Relaxed structures: CeCr2CSi2

One point defect at a time was put into CeCr2CSi2: Si-on-C antisite; Ce vacancy; C interstitial. The perfect cell has 24 atoms. Its lattice was held, and the atoms relaxed.

CeCr2CSi2 (P4/mmm), relaxed in PBEsol:
{"group": "P4/mmm", "cell": {"a": 3.941, "c": 5.21}, "sites": [["C", "1b", 0, 0, 0.5], ["Ce", "1a", 0, 0, 0], ["Cr", "2e", 0, 0.5, 0.5], ["Si", "2h", 0.5, 0.5, 0.2294]]}

A neutral Si-on-C antisite in CeCr2CSi2 (P4/mmm), 24-atom cell, relaxed in PBEsol:
{"group": "I4/mmm", "cell": {"a": 7.882, "c": 10.42}, "sites": [["C", "2a", 0, 0, 0], ["C", "4c", 0, 0.5, 0], ["Ce", "4d", 0, 0.5, 0.25], ["Ce", "4e", 0, 0, 0.237], ["Cr", "8i", 0, 0.2461, 0], ["Cr", "8j", 0, 0.2719, 0.5], ["Si", "2b", 0, 0, 0.5], ["Si", "16m", 0.2468, 0.2468, 0.3651]]}

A neutral Si-on-C antisite in CeCr2CSi2 (P4/mmm), 24-atom cell, relaxed in r2SCAN:
{"group": "I4/mmm", "cell": {"a": 7.94, "c": 10.491}, "sites": [["C", "2a", 0, 0, 0], ["C", "4c", 0, 0.5, 0], ["Ce", "4d", 0, 0.5, 0.25], ["Ce", "4e", 0, 0, 0.2371], ["Cr", "8i", 0, 0.2457, 0], ["Cr", "8j", 0, 0.2722, 0.5], ["Si", "2b", 0, 0, 0.5], ["Si", "16m", 0.2469, 0.2469, 0.3653]]}

A neutral Ce vacancy in CeCr2CSi2 (P4/mmm), 24-atom cell, relaxed in PBEsol:
{"group": "I4/mmm", "cell": {"a": 7.882, "c": 10.42}, "sites": [["C", "4d", 0, 0.5, 0.25], ["C", "4e", 0, 0, 0.2482], ["Ce", "2b", 0, 0, 0.5], ["Ce", "4c", 0, 0.5, 0], ["Cr", "16n", 0, 0.2481, 0.2538], ["Si", "16m", 0.2436, 0.2436, 0.1146]]}

A neutral Ce vacancy in CeCr2CSi2 (P4/mmm), 24-atom cell, relaxed in r2SCAN:
{"group": "I4/mmm", "cell": {"a": 7.94, "c": 10.491}, "sites": [["C", "4d", 0, 0.5, 0.25], ["C", "4e", 0, 0, 0.2484], ["Ce", "2b", 0, 0, 0.5], ["Ce", "4c", 0, 0.5, 0], ["Cr", "16n", 0, 0.2479, 0.2533], ["Si", "16m", 0.2439, 0.2439, 0.1148]]}

A neutral C interstitial in CeCr2CSi2 (P4/mmm), 24-atom cell, spin-polarized, relaxed in PBEsol:
25
Lattice="3.9409 3.9409 -5.2102 3.9409 -3.9409 5.2102 -3.9409 -3.9409 -5.2102" pbc="T T T"
Cr 0 -1.97 -7.807
Si -1.937 -1.97 -6.417
Si 1.937 -1.97 -6.417
Si -1.911 -1.97 -3.998
Si 1.911 -1.97 -3.998
Cr 3.941 -1.97 -2.657
Cr -1.98 -3.957 -2.621
C 0 -3.96 -2.592
Cr 1.98 -3.957 -2.621
C 3.941 -3.937 -2.61
Cr 1.98 0.016 -2.621
C 3.941 -0.004 -2.61
Cr 0 -1.97 -2.5
Si 1.972 -1.97 -1.181
Si 5.909 -1.97 -1.181
C 0 -1.97 -0.613
Ce 0 -7.729 -0.008
Ce 0 -4.094 -0.008
Ce 3.941 -3.921 -0.004
Ce 3.941 -0.02 -0.004
Si 1.987 -1.97 1.207
Si 5.895 -1.97 1.207
Cr 1.961 -3.925 2.589
C 3.941 -3.922 2.619
Cr 3.941 -1.97 2.606

A neutral C interstitial in CeCr2CSi2 (P4/mmm), 24-atom cell, spin-polarized, relaxed in r2SCAN (doubtful):
25
Lattice="3.97 3.97 -5.2454 3.97 -3.97 5.2454 -3.97 -3.97 -5.2454" pbc="T T T"
Cr 0 -1.985 -7.864
Cr 1.974 -0.008 -7.881
Si -1.962 -1.985 -6.429
Si 1.962 -1.985 -6.429
Si 2.011 1.985 -6.415
Si -1.952 -1.985 -4.037
Si 1.952 -1.985 -4.037
Cr 0 -5.955 -2.613
C 0 -3.972 -2.645
Cr 1.996 -3.978 -2.636
C 3.97 -3.953 -2.597
Cr 0 -1.985 -2.583
Cr 3.97 -1.985 -2.638
Cr 1.996 0.008 -2.636
C 3.97 -0.017 -2.597
Cr 5.944 0.008 -2.636
Si 1.959 -1.985 -1.17
C 0 -1.985 -0.667
Ce 0 -7.817 -0.005
Ce 0 -4.093 -0.005
Ce 3.97 -3.937 -0.001
Ce 3.97 -0.033 -0.001
Si 2.015 -1.985 1.208
Si 5.925 -1.985 1.208
C 3.97 -3.968 2.6
